CsBrF2 (P63/mmc)

CsBrF2 was modelled from RbBrF2 (P63/mmc) by replacing Rb by Cs.

Method
r2SCAN: meta-GGA DFT (our DFT code), gave the structure
HSE06: hybrid DFT (our DFT code), relaxed for itself
PBEsol: plane-wave DFT (VASP), relaxed for itself

Computing times, on virtual CPUs of a shared AMD EPYC server
Method | k-points | One run
r2SCAN (our DFT code) | 6×6×2 | 22 s on 1 CPU
PBEsol (VASP) | 6×6×2 | not given
rSCAN (Quantum ESPRESSO) | 6×6×2 | not given
HSE06 (our DFT code) | 5×5×2 | 31 s on 2 CPUs
PBE0-1/3+SOC (our DFT code) | 5×5×2 | 1.7 min on 4 CPUs
One run is the wall time to compute the 8-atom cell from scratch, at fixed geometry with those k-points, plus any analysis of its bands, orbitals and charges, which differs between methods. Semilocal runs correct the energies, forces and stresses of HSE06 (our DFT code) and PBE0-1/3+SOC (our DFT code) for a coarse k-mesh, and a single run's time leaves them out.

The formation energy's elemental references include the Br2 molecule. The HSE06 k-mesh is coarse, which can put its gap about 0.05 eV off.

Properties
Property | r2SCAN | HSE06 | PBEsol
Band gap (eV) | 3.69 | 4.91 | 3.09
Formation energy (eV/atom) | −1.935 | −1.826 | −1.867
Volume per atom (Å³) | 31.10 | 32.34 | 30.67
Mean static permittivity | 5.3 | n/a | 5.6
Harmonic-mean electron mass (m_e) | 1.262 | 0.988 | 1.161
Harmonic-mean hole mass (m_e) | n/a | 3.73 | n/a

In r2SCAN the gap is direct; the valence edge is mainly Br p and F p; the conduction edge is mainly Br p and F p. LDA in our DFT code disagrees on the volume per atom, giving 27.73 Å³. PBE0-1/3 typically makes a semiconductor's gap 1.1 eV too wide. The hybrid PBE0-1/3+SOC in our DFT code disagrees on the band gap, giving 6.39 eV.

Stability
At 0 K, r2SCAN finds a vibration that is very soft or unstable, though local-orbital BLYP in the program SIESTA finds no imaginary vibration at the zone centre.

Structure
The crystal is hexagonal (P63/mmc). Its primitive cell in extended XYZ format, in Å:
8
Lattice="-2.4788 4.2934 0 -2.4788 -4.2934 0 0 0 11.6889" pbc="T T T"
F -2.479 -1.431 0.949
F -2.479 1.431 10.74
F -2.479 1.431 6.793
F -2.479 -1.431 4.896
Br -2.479 -1.431 2.922
Br -2.479 1.431 8.767
Cs 0 0 0
Cs 0 0 5.844